Relaxed structures: WP

One point defect at a time was put into WP: P vacancy; W vacancy; H interstitial. The perfect cell has 32 atoms. Its lattice was held, and the atoms relaxed.

A neutral P vacancy in WP (Pnma), 32-atom cell, relaxed in PBE:
31
Lattice="-5.755 0 -6.2506 5.755 0 -6.2506 5.755 -6.539 0" pbc="T T T"
W 2.801 -4.087 -11.33
W -0.089 -0.82 -10.561
P 3.926 -5.725 -9.794
P 3.926 -2.448 -9.794
P 1.843 -4.087 -8.957
P 1.795 -0.76 -8.977
W 5.83 -5.626 -8.221
W 0.099 -2.47 -8.197
W 5.83 -2.547 -8.221
W 2.953 -5.741 -7.431
W 8.703 -5.745 -7.423
W 2.953 -2.432 -7.431
P -1.108 -4.087 -6.692
P -1.062 -0.811 -6.7
P 4.693 -0.824 -6.7
P 4.669 -4.087 -6.634
P 6.821 -5.722 -5.851
P 6.821 -2.452 -5.851
P 1.076 -5.715 -5.819
P 1.076 -2.459 -5.819
W -2.941 -0.812 -5.08
W 2.814 -0.823 -5.08
W 2.787 -4.087 -5.039
W 5.723 -4.087 -4.3
W -0.089 -0.815 -4.31
W -0.054 -4.087 -4.247
P 3.935 -5.672 -3.503
P 3.935 -2.502 -3.503
P 1.795 -0.875 -2.726
W 5.854 -5.703 -1.946
W 2.948 -2.429 -1.173

A neutral W vacancy in WP (Pnma), 32-atom cell, relaxed in PBE:
31
Lattice="-5.755 0 -6.2506 5.755 0 -6.2506 5.755 -6.539 0" pbc="T T T"
W 2.801 -4.087 -11.325
W -0.067 -0.763 -10.545
P 3.942 -5.727 -9.769
P 3.942 -2.446 -9.769
P 1.685 -4.087 -9.046
P 1.808 -0.797 -8.98
W 5.843 -5.687 -8.157
W 5.843 -2.487 -8.157
W 0.056 -2.427 -8.199
W 2.913 -5.743 -7.45
W 2.913 -2.43 -7.45
W 8.687 -5.763 -7.424
P -1.091 -4.087 -6.687
P 4.59 -4.087 -6.693
P -1.058 -0.815 -6.668
P 4.697 -0.819 -6.668
P 1.066 -5.72 -5.839
P 1.066 -2.454 -5.839
P 6.842 -5.668 -5.744
P 6.842 -2.505 -5.744
W 2.82 -4.087 -5.061
W -2.932 -0.79 -5.09
W 2.823 -0.845 -5.09
W -0.076 -4.087 -4.281
W -0.067 -0.871 -4.294
P 4.063 -5.633 -3.593
P 4.063 -2.54 -3.593
P 1.841 -4.087 -2.713
P 1.808 -0.837 -2.73
W 5.811 -5.747 -1.948
W 2.932 -2.41 -1.174

A neutral H interstitial in WP (Pnma), 32-atom cell, relaxed in PBE:
33
Lattice="-5.755 0 -6.2506 5.755 0 -6.2506 5.755 -6.539 0" pbc="T T T"
W 2.779 -4.104 -11.327
W -0.088 -0.817 -10.542
P 3.931 -5.723 -9.788
P 3.891 -2.493 -9.804
P 1.812 -4.095 -8.965
P 1.794 -0.817 -8.95
W 5.824 -5.707 -8.199
W 0.069 -2.466 -8.199
W 5.821 -2.452 -8.175
W 2.949 -5.716 -7.423
W 8.705 -5.723 -7.435
W 2.95 -2.45 -7.435
P -1.072 -4.088 -6.654
P 4.683 -4.085 -6.654
P -1.076 -0.817 -6.675
P 4.675 -0.817 -6.612
P 1.055 -5.718 -5.826
P 6.801 -5.723 -5.848
P 1.046 -2.45 -5.848
P 6.81 -2.456 -5.826
W 2.779 -4.069 -5.077
W -2.96 -0.817 -5.058
W 2.777 -0.817 -5.063
W -0.089 -4.081 -4.298
W 5.666 -4.093 -4.298
W -0.088 -0.817 -4.332
P 3.891 -5.68 -3.554
P 3.931 -2.451 -3.537
P 1.812 -4.079 -2.714
P 1.841 -0.817 -2.716
H -0.693 -0.817 -2.575
W 5.821 -5.722 -1.925
W 2.949 -2.458 -1.173
